Crystal record: Zn2Mg3S4Se (R3m)

This crystal was built from Pb2Cd3S4Se (R3m; itself made from CdS by substitution) by replacing Cd by Mg, then replacing Pb by Zn.

The geometry is from r2SCAN (VASP, 450 eV cutoff) under symmetry constraints. Single-point runs followed with the hybrid HSE06 (VASP). Values from PBEsol (VASP) and the machine-learned potential SevenNet-0 follow a separate relaxation.

Computing times, on virtual CPUs of a shared Intel Xeon server
Method | k-points | One run
r2SCAN (VASP) | 7×7×7 | 4.2 min on 4 CPUs
PBEsol (VASP) | 7×7×7 | 2.7 min on 1 CPU
mBJ (VASP) | 7×7×7 | 5.9 min on 1 CPU
HSE06 (VASP) | 4×4×4 | 4.8 min on 16 CPUs
SevenNet-0 | n/a | under 1 s on 1 CPU
One run is the wall time to compute the 10-atom cell from scratch, at fixed geometry with those k-points, plus any analysis of its bands, orbitals and charges, which differs between methods.

An atom moved by 0.8 Å as the cell relaxed, so its bonds may not be those that it was built with. The formation energy's elemental references include the S8 molecule.

Trigonal, R3m (No. 160, hexagonal axes), with a = 3.952 Å, c = 48.734 Å
S 3a (0, 0, 0.4506), 3a (0, 0, 0.8514), 3a (0, 0, 0.2524), 3a (0, 0, 0.6484)
Se 3a (0, 0, 0.0465)
Mg 3a (0, 0, 0.4004), 3a (0, 0, 0.8013), 3a (0, 0, 0.2022)
Zn 3a (0, 0, 0.9962), 3a (0, 0, 0.6006)

Property | Method and value
Band gap (eV) | r2SCAN gives 2.63, HSE06 gives 3.19, PBEsol gives 1.89
Formation energy (eV/atom) | r2SCAN gives −1.324, PBEsol gives −1.109, SevenNet-0 gives −1.124
Volume per atom (Å³) | r2SCAN gives 21.97, PBEsol gives 21.79, SevenNet-0 gives 22.62
Bulk modulus (GPa) | SevenNet-0 gives 56
Harmonic-mean electron mass (m_e) | r2SCAN gives 0.234, PBEsol gives 0.200
Harmonic-mean hole mass (m_e) | r2SCAN gives 0.69, PBEsol gives 0.62

In r2SCAN the gap is direct; the valence edge is mainly Se p; the conduction edge is mainly Zn s and S s.

At 0 K, SevenNet-0 finds no imaginary vibration in a supercell of 40 atoms.